Relaxed structures: WSSe

Sheets with different numbers of (0001) layers were taken from layered WSSe, stacked as in the bulk. Each sheet stands free in vacuum, and its atoms and in-plane lattice relaxed.

A sheet of WSSe (P63mc), 1 layer, relaxed in r2SCAN+rVV10 (VASP):
3
Lattice="3.2374 0 0 -1.6187 2.8036 0 0 0 16.2662" pbc="T T F"
S 1.619 0.935 6.516
W 0 1.869 8.046
Se 1.619 0.935 9.747

A sheet of WSSe (P63mc), 2 layers, relaxed in r2SCAN+rVV10 (VASP):
6
Lattice="3.2376 0 0 -1.6188 2.8038 0 0 0 22.626" pbc="T T F"
S 1.619 0.935 6.473
W 0 1.869 8.003
Se 1.619 0.935 9.705
S 0 1.869 12.918
W 1.619 0.935 14.449
Se 0 1.869 16.15

A sheet of WSSe (P63mc), 3 layers, relaxed in r2SCAN+rVV10 (VASP):
9
Lattice="3.2377 0 0 -1.6188 2.8039 0 0 0 28.9857" pbc="T T F"
S 1.619 0.935 6.452
W 0 1.869 7.981
Se 1.619 0.935 9.683
S 0 1.869 12.875
W 1.619 0.935 14.406
Se 0 1.869 16.107
S 1.619 0.935 19.299
W 0 1.869 20.83
Se 1.619 0.935 22.531
